Relaxed structures: PdSeO4

A uniaxial stress strained PdSeO4 along [100]. Positive strain is tensile. The atoms and the rest of the lattice relaxed, so that the only stress is the imposed one.

PdSeO4 (C2/c), +1.2% uniaxial strain along [100], relaxed in PBEsol:
{"group": "C2/c", "cell": {"a": 7.863, "b": 6.33, "c": 7.701, "beta": 98.33}, "sites": [["O", "8f", 0.0184, 0.2186, 0.074], ["O", "8f", 0.1843, 0.0706, 0.7883], ["Pd", "4c", 0.25, 0.25, 0], ["Se", "4e", 0, 0.067, 0.25]]}

PdSeO4 (C2/c), +2.4% uniaxial strain along [100], relaxed in PBEsol:
{"group": "C2/c", "cell": {"a": 7.957, "b": 6.211, "c": 7.72, "beta": 97.8}, "sites": [["O", "8f", 0.0203, 0.2226, 0.0748], ["O", "8f", 0.182, 0.0722, 0.7873], ["Pd", "4c", 0.25, 0.25, 0], ["Se", "4e", 0, 0.0679, 0.25]]}

PdSeO4 (C2/c), +3.6% uniaxial strain along [100], relaxed in PBEsol (doubtful):
{"group": "C2/c", "cell": {"a": 8.052, "b": 6.097, "c": 7.739, "beta": 97.3}, "sites": [["O", "8f", 0.0223, 0.2266, 0.0757], ["O", "8f", 0.1796, 0.0738, 0.7866], ["Pd", "4c", 0.25, 0.25, 0], ["Se", "4e", 0, 0.0689, 0.25]]}

PdSeO4 (C2/c), +3.6% uniaxial strain along [100], other dimensions held, relaxed in PBEsol:
{"group": "C2/c", "cell": {"a": 8.05, "b": 6.445, "c": 7.691, "beta": 99.18}, "sites": [["O", "8f", 0.0243, 0.2183, 0.076], ["O", "8f", 0.1813, 0.0652, 0.7936], ["Pd", "4c", 0.25, 0.25, 0], ["Se", "4e", 0, 0.0688, 0.25]]}
